Relaxed structures: ZrLi

In ZrLi, a fraction x of the Zr atoms was replaced by Ti. Every composition used one cell of 8 atoms with 4 of these sites, and the atoms and the lattice relaxed.

ZrLi (P4/nmm), relaxed in PBE (GPAW):
{"group": "P4/nmm", "origin": 2, "cell": {"a": 3.099, "c": 9.043}, "sites": [["Li", "2c", 0.25, 0.25, 0.6118], ["Zr", "2c", 0.25, 0.25, 0.1198]]}

ZrLi (P4/nmm), relaxed in r2SCAN (GPAW):
{"group": "P4/nmm", "origin": 2, "cell": {"a": 3.129, "c": 8.952}, "sites": [["Li", "2c", 0.25, 0.25, 0.3905], ["Zr", "2c", 0.25, 0.25, 0.8812]]}

ZrLi (P4/nmm), relaxed in PW91 (SIESTA):
{"group": "P4/nmm", "origin": 2, "cell": {"a": 3.084, "c": 9.068}, "sites": [["Li", "2c", 0.25, 0.25, 0.3887], ["Zr", "2c", 0.25, 0.25, 0.8788]]}

Zr3TiLi4 (I4mm), relaxed in PW91 (SIESTA):
{"group": "I4mm", "cell": {"a": 4.298, "c": 18.033}, "sites": [["Li", "2a", 0, 0, 0.056], ["Li", "2a", 0, 0, 0.5557], ["Li", "4b", 0, 0.5, 0.4405], ["Ti", "2a", 0, 0, 0.8066], ["Zr", "2a", 0, 0, 0.3139], ["Zr", "4b", 0, 0.5, 0.1934]]}

ZrTiLi2 (Imma), relaxed in PBE (GPAW):
{"group": "Imma", "cell": {"a": 4.209, "b": 4.219, "c": 18.1}, "sites": [["Li", "4e", 0, 0.25, 0.3097], ["Li", "4e", 0, 0.25, 0.8099], ["Ti", "4e", 0, 0.25, 0.5519], ["Zr", "4e", 0, 0.25, 0.0598]]}

ZrTiLi2 (Imma), relaxed in r2SCAN (GPAW):
{"group": "Imma", "cell": {"a": 4.23, "b": 4.234, "c": 18.117}, "sites": [["Li", "4e", 0, 0.25, 0.4404], ["Li", "4e", 0, 0.25, 0.9402], ["Ti", "4e", 0, 0.25, 0.699], ["Zr", "4e", 0, 0.25, 0.1908]]}

ZrTiLi2 (Imma), relaxed in PW91 (SIESTA):
{"group": "Imma", "cell": {"a": 4.188, "b": 4.226, "c": 18.114}, "sites": [["Li", "4e", 0, 0.25, 0.3095], ["Li", "4e", 0, 0.25, 0.8103], ["Ti", "4e", 0, 0.25, 0.5522], ["Zr", "4e", 0, 0.25, 0.06]]}

ZrTi3Li4 (I4mm), relaxed in PW91 (SIESTA):
{"group": "I4mm", "cell": {"a": 4.127, "c": 17.963}, "sites": [["Li", "2a", 0, 0, 0.4358], ["Li", "2a", 0, 0, 0.9361], ["Li", "4b", 0, 0.5, 0.0597], ["Ti", "2a", 0, 0, 0.7019], ["Ti", "4b", 0, 0.5, 0.3066], ["Zr", "2a", 0, 0, 0.1937]]}

TiLi (P4/nmm), relaxed in PW91 (SIESTA):
{"group": "P4/nmm", "origin": 2, "cell": {"a": 2.831, "c": 9.138}, "sites": [["Li", "2c", 0.25, 0.25, 0.3701], ["Ti", "2c", 0.25, 0.25, 0.8961]]}
